Crystal record: Mn6AuGaC2 (P4/mmm)

The starting structure is that of Mn3ZnC (Pm-3m), with Zn replaced by equal parts of Au and Ga in one ordered arrangement.

Method
The geometry is from PBE (420 eV cutoff) under symmetry constraints. Single-point runs followed with r2SCAN. Values from the machine-learned potential SevenNet-l3i5 follow a separate relaxation.

Computing times, on virtual CPUs of a shared Intel Xeon (Granite Rapids) server
Method | k-points | One run
PBE | 8×8×4 | 2.1 min on 4 CPUs
r2SCAN | 8×8×4 | 2.7 min on 2 CPUs
SevenNet-l3i5 | n/a | 1 s on 1 CPU
One run is the wall time to compute the 10-atom cell from scratch, at fixed geometry with those k-points, plus any analysis of its bands, orbitals and charges, which differs between methods.

The formation energy's elemental references include diamond-cubic C and antiferromagnetic fcc Mn. Bulk Mn6AuGaC2 was computed with parallel spins. At its relaxed geometry under PBE, one antiparallel start ends about 110 meV per magnetic atom higher, and no other order was tried.

Properties
Formation energy (eV/atom): PBE gives −0.105, SevenNet-l3i5 gives −0.123
Spin moment per atom (μB): PBE gives 1.44, r2SCAN gives 1.85
Volume per atom (Å³): PBE gives 11.90, SevenNet-l3i5 gives 11.97
Bulk modulus (GPa): SevenNet-l3i5 gives 172

It has no band gap in PBE, and the states at the Fermi level are mainly Mn d.

Stability
At 0 K, PBE finds no imaginary vibration at the zone centre, though SevenNet-l3i5 finds it unstable, with imaginary vibration at the zone centre (down to 35i cm⁻¹).

Structure
The crystal is tetragonal, P4/mmm (No. 123), with a = 3.915 Å, c = 7.763 Å. Its sites are C 2h (1/2, 1/2, 0.251); Mn 1c (1/2, 1/2, 0), 4i (0, 1/2, 0.270), 1d (1/2, 1/2, 1/2); Ga 1b (0, 0, 1/2); Au 1a (0, 0, 0).